Relaxed structures: SiGe

A uniaxial stress strained SiGe along [001]. Positive strain is tensile. Indices refer to the conventional cell of the ordered crystal (Pm). On the cubic axes of the simpler crystal in which Si and Ge aren't told apart, [001] is of the type <211>. The atoms and the rest of the lattice relaxed, so that the only stress is the imposed one.

SiGe (Pm), -1% uniaxial strain along [001], relaxed in PBEsol (GPAW):
{"group": "Pm", "cell": {"a": 6.731, "b": 3.945, "c": 6.792, "beta": 108.99}, "sites": [["Ge", "1a", 0.2494, 0, 0.7459], ["Ge", "1a", 0.3715, 0, 0.1277], ["Ge", "1a", 0.7523, 0, 0.2551], ["Ge", "1b", 0.8769, 0.5, 0.1215], ["Si", "1a", 0.8718, 0, 0.6279], ["Si", "1b", 0.2519, 0.5, 0.2548], ["Si", "1b", 0.3773, 0.5, 0.6218], ["Si", "1b", 0.7489, 0.5, 0.7455]]}

SiGe (Pm), -2% uniaxial strain along [001], relaxed in PBEsol (GPAW):
{"group": "Pm", "cell": {"a": 6.663, "b": 3.957, "c": 6.787, "beta": 108.6}, "sites": [["Ge", "1a", 0.2503, 0, 0.7465], ["Ge", "1a", 0.3709, 0, 0.1275], ["Ge", "1a", 0.7532, 0, 0.2556], ["Ge", "1b", 0.8761, 0.5, 0.1209], ["Si", "1a", 0.8714, 0, 0.6277], ["Si", "1b", 0.2523, 0.5, 0.2549], ["Si", "1b", 0.3766, 0.5, 0.6213], ["Si", "1b", 0.7494, 0.5, 0.7456]]}

SiGe (Pm), -3% uniaxial strain along [001], relaxed in PBEsol (GPAW):
{"group": "Pm", "cell": {"a": 6.595, "b": 3.97, "c": 6.78, "beta": 108.19}, "sites": [["Ge", "1a", 0.2512, 0, 0.7471], ["Ge", "1a", 0.3702, 0, 0.1275], ["Ge", "1a", 0.7542, 0, 0.2561], ["Ge", "1b", 0.8752, 0.5, 0.1202], ["Si", "1a", 0.8708, 0, 0.6276], ["Si", "1b", 0.2527, 0.5, 0.2551], ["Si", "1b", 0.3758, 0.5, 0.6208], ["Si", "1b", 0.7498, 0.5, 0.7456]]}

SiGe (Pm), -3% uniaxial strain along [001], other dimensions held, relaxed in PBEsol (GPAW):
{"group": "Pm", "cell": {"a": 6.595, "b": 3.934, "c": 6.775, "beta": 108.82}, "sites": [["Ge", "1a", 0.2513, 0, 0.7472], ["Ge", "1a", 0.3702, 0, 0.1273], ["Ge", "1a", 0.7541, 0, 0.2562], ["Ge", "1b", 0.875, 0.5, 0.1201], ["Si", "1a", 0.8711, 0, 0.6276], ["Si", "1b", 0.2526, 0.5, 0.2551], ["Si", "1b", 0.3759, 0.5, 0.6208], ["Si", "1b", 0.7499, 0.5, 0.7457]]}
